Relaxed structures: Ge5Si

In Ge5Si, every Si atom was replaced by C or Sn. Each began in the structure of Ge5Si, and the atoms and the lattice relaxed within its symmetry.

Ge5Si (I-4m2), relaxed in PBEsol (VASP):
{"group": "I-4m2", "cell": {"a": 3.979, "c": 16.871}, "sites": [["Ge", "2a", 0, 0, 0], ["Ge", "4e", 0, 0, 0.3309], ["Ge", "4f", 0, 0.5, 0.0844], ["Si", "2d", 0, 0.5, 0.75]]}

Ge5C (I-4m2), relaxed in PBEsol (VASP):
{"group": "I-4m2", "cell": {"a": 3.739, "c": 16.116}, "sites": [["C", "2d", 0, 0.5, 0.75], ["Ge", "2a", 0, 0, 0], ["Ge", "4e", 0, 0, 0.3148], ["Ge", "4f", 0, 0.5, 0.0921]]}

Ge5Sn (I-4m2), relaxed in PBEsol (VASP):
{"group": "I-4m2", "cell": {"a": 4.114, "c": 17.512}, "sites": [["Ge", "2a", 0, 0, 0], ["Ge", "4e", 0, 0, 0.3414], ["Ge", "4f", 0, 0.5, 0.0795], ["Sn", "2d", 0, 0.5, 0.75]]}
